Rb2GeCl2Br4 (C2/m)

Rb2GeCl2Br4 was derived from Rb2TiCl2Br4 (C2/m) by replacing Ti by Ge.

We optimised the atoms and lattice with plane-wave r2SCAN in our DFT code, keeping the symmetry. We then ran the hybrid HSE06 (VASP) and LAK (VASP) on the result. For comparison we relaxed it with PBEsol (our DFT code).

Computing times, on virtual CPUs of a shared AMD EPYC server
Method | k-points | One run
r2SCAN (our DFT code) | 4×4×4 | 50 s on 1 CPU
PBEsol (our DFT code) | 4×4×4 | 29 s on 1 CPU
LAK (VASP) | 4×4×4 | not given
mTASK (VASP) | 4×4×4 | not given
HISS (our DFT code) | 2×2×2 | 47 s on 1 CPU
HSE06 (VASP) | 2×2×2 | not given
One run is the wall time to compute the 9-atom cell from scratch, at fixed geometry with those k-points, plus any analysis of its bands, orbitals and charges, which differs between methods.

An atom moved by 1.1 Å as the cell relaxed, so its bonds may not be those that it was built with. The cell's proportions changed by 85% as it relaxed. The formation energy's elemental references include the Br2 molecule.

Monoclinic, C2/m (No. 12), with a = 12.655 Å, b = 7.377 Å, c = 7.387 Å, β = 125.7°
Cl 4i (0.2258, 0, 0.217)
Ge 2a (0, 0, 0)
Br 8j (0.0047, 0.239, 0.243)
Rb 4i (0.7502, 0, 0.245)

Ge has 4 Br at 2.49 and 2 Cl at 2.32 Å.

Property | r2SCAN | HSE06 | PBEsol | LAK
Band gap (eV) | 1.27 | 2.04 | 0.82 | 1.51
Formation energy (eV/atom) | −1.455 | n/a | −1.321 | n/a
Volume per atom (Å³) | 31.12 | n/a | 30.13 | n/a
Harmonic-mean electron mass (m_e) | 0.434 | n/a | 0.379 | n/a
Highest TO phonon at Γ (cm⁻¹) | 288 | n/a | 290 | n/a

In r2SCAN the gap is direct; the valence edge is mainly Br p; the conduction edge is mainly Br p and Ge s. mTASK in the program VASP disagrees on the harmonic-mean electron mass, giving 0.621 m_e.

At 0 K, r2SCAN finds no imaginary vibration at the zone centre, though PBEsol finds a vibration that is very soft or unstable. The machine-learned potential PET-MAD-S 1.6+D3(BJ) relaxes the crystal into a higher symmetry, or very nearly so.